Relaxed structures: Nb4Cu3

In Nb4Cu3, every Cu atom was replaced by Li, Ag or Au. Each began in the structure of Nb4Cu3, and the atoms and the lattice relaxed within its symmetry.

Nb4Cu3 (P6/mmm), relaxed in MS-PBEl (VASP):
{"group": "P6/mmm", "cell": {"a": 4.925, "c": 5.023}, "sites": [["Cu", "3g", 0, 0.5, 0.5], ["Nb", "2c", "1/3", "2/3", 0], ["Nb", "2e", 0, 0, 0.2407]]}

Nb4Li3 (P6/mmm), unstable to distortion according to a learned potential, relaxed in MS-PBEl (VASP):
{"group": "P6/mmm", "cell": {"a": 4.921, "c": 5.45}, "sites": [["Li", "3g", 0, 0.5, 0.5], ["Nb", "2c", "1/3", "2/3", 0], ["Nb", "2e", 0, 0, 0.2157]]}

Nb4Ag3 (P6/mmm), relaxed in MS-PBEl (VASP):
{"group": "P6/mmm", "cell": {"a": 5.233, "c": 5.182}, "sites": [["Ag", "3g", 0, 0.5, 0.5], ["Nb", "2c", "1/3", "2/3", 0], ["Nb", "2e", 0, 0, 0.2287]]}

Nb4Au3 (P6/mmm), relaxed in MS-PBEl (VASP):
{"group": "P6/mmm", "cell": {"a": 5.275, "c": 5.097}, "sites": [["Au", "3g", 0, 0.5, 0.5], ["Nb", "2c", "1/3", "2/3", 0], ["Nb", "2e", 0, 0, 0.2333]]}

Nb4Au3 (P6/mmm), held on the lattice of Nb4Cu3, relaxed in r2SCAN (our DFT code):
{"group": "P6/mmm", "cell": {"a": 4.944, "c": 5.026}, "sites": [["Au", "3g", 0, 0.5, 0.5], ["Nb", "2c", "1/3", "2/3", 0], ["Nb", "2e", 0, 0, 0.2286]]}

Nb4Au3 (P6/mmm), held on the lattice of Nb4Cu3, relaxed in PBEsol (our DFT code):
{"group": "P6/mmm", "cell": {"a": 4.903, "c": 4.999}, "sites": [["Au", "3g", 0, 0.5, 0.5], ["Nb", "2c", "1/3", "2/3", 0], ["Nb", "2e", 0, 0, 0.2293]]}

Nb4Au3 (P6/mmm), held on the lattice of Nb4Cu3, relaxed in MS-PBEl (VASP):
{"group": "P6/mmm", "cell": {"a": 4.925, "c": 5.023}, "sites": [["Au", "3g", 0, 0.5, 0.5], ["Nb", "2c", "1/3", "2/3", 0], ["Nb", "2e", 0, 0, 0.2303]]}

Nb4Au3 (P6/mmm), held on the lattice of Nb4Cu3, relaxed in HSE06 (our DFT code):
{"group": "P6/mmm", "cell": {"a": 4.947, "c": 5.03}, "sites": [["Au", "3g", 0, 0.5, 0.5], ["Nb", "2c", "1/3", "2/3", 0], ["Nb", "2e", 0, 0, 0.2284]]}
